Relaxed structures: Hg3ZnS4

In Hg3ZnS4, one Zn atom in 4 was replaced by Cd or Sb. All runs used one cell of 32 atoms, in which the atoms and the lattice relaxed.

Cd substituting for Zn in Hg3ZnS4 (P-43m), 1 in 4, relaxed in r2SCAN (our DFT code):
{"group": "I-43m", "cell": {"a": 11.637}, "sites": [["Cd", "2a", 0, 0, 0], ["Hg", "24g", 0.0011, 0.2528, 0.2528], ["S", "8c", 0.126, 0.126, 0.874], ["S", "24g", 0.1161, 0.1161, 0.3822], ["Zn", "6b", 0, 0, 0.5]]}

Cd substituting for Zn in Hg3ZnS4 (P-43m), 1 in 4, relaxed in PBEsol (our DFT code):
{"group": "I-43m", "cell": {"a": 11.543}, "sites": [["Cd", "2a", 0, 0, 0], ["Hg", "24g", 0.0007, 0.2528, 0.2528], ["S", "8c", 0.1259, 0.1259, 0.8741], ["S", "24g", 0.1164, 0.1164, 0.3818], ["Zn", "6b", 0, 0, 0.5]]}

Cd substituting for Zn in Hg3ZnS4 (P-43m), 1 in 4, relaxed in LDA (CP2K):
{"group": "I-43m", "cell": {"a": 11.453}, "sites": [["Cd", "2a", 0, 0, 0], ["Hg", "24g", 0.001, 0.253, 0.253], ["S", "8c", 0.1264, 0.1264, 0.8736], ["S", "24g", 0.1162, 0.1162, 0.3819], ["Zn", "6b", 0, 0, 0.5]]}

Sb substituting for Zn in Hg3ZnS4 (P-43m), 1 in 4, relaxed in r2SCAN (our DFT code):
{"group": "I-43m", "cell": {"a": 11.723}, "sites": [["Hg", "24g", 0.0062, 0.2559, 0.2559], ["S", "8c", 0.1311, 0.1311, 0.8689], ["S", "24g", 0.1155, 0.1155, 0.3827], ["Sb", "2a", 0, 0, 0], ["Zn", "6b", 0, 0, 0.5]]}

Sb substituting for Zn in Hg3ZnS4 (P-43m), 1 in 4, relaxed in PBEsol (our DFT code):
{"group": "I-43m", "cell": {"a": 11.622}, "sites": [["Hg", "24g", 0.0056, 0.2557, 0.2557], ["S", "8c", 0.1316, 0.1316, 0.8684], ["S", "24g", 0.1159, 0.1159, 0.3823], ["Sb", "2a", 0, 0, 0], ["Zn", "6b", 0, 0, 0.5]]}

Sb substituting for Zn in Hg3ZnS4 (P-43m), 1 in 4, relaxed in LDA (CP2K):
{"group": "I-43m", "cell": {"a": 11.533}, "sites": [["Hg", "24g", 0.0057, 0.2557, 0.2557], ["S", "8c", 0.1326, 0.1326, 0.8674], ["S", "24g", 0.1156, 0.1156, 0.3826], ["Sb", "2a", 0, 0, 0], ["Zn", "6b", 0, 0, 0.5]]}
